Relaxed structures: Hf3ZrO8

One point defect at a time was put into Hf3ZrO8: O vacancy (next to 1 Hf and 1 Zr); O vacancy (next to 2 Hf). The perfect cell has 24 atoms. Its lattice was held, and the atoms relaxed.

A neutral O vacancy (next to 2 Hf) in Hf3ZrO8 (I-42m), 24-atom cell, relaxed in PBE (VASP):
23
Lattice="-2.5436 2.5436 5.2419 2.5436 -2.5436 5.2419 5.0873 5.0873 0" pbc="T T T"
Zr 2.528 2.528 0.018
O 1.274 1.274 1.621
O 3.794 3.794 1.596
Hf 5.097 2.547 2.648
Hf 2.547 5.097 2.648
O 1.294 -1.29 3.638
O -1.29 1.294 3.638
O 3.825 1.27 3.626
O 1.27 3.825 3.626
O 3.82 3.82 4.191
O 1.281 1.281 4.32
Hf 2.559 2.559 5.216
Zr 0.018 0.018 5.254
O 1.329 -1.225 6.279
O 3.705 1.224 6.265
O -1.225 1.329 6.279
O 1.224 3.705 6.265
O 3.805 3.805 6.844
Hf 2.495 0.045 7.818
Hf 0.045 2.495 7.818
O 1.271 1.271 9.387
O 3.822 3.822 9.487
Hf 0.022 0.022 10.475
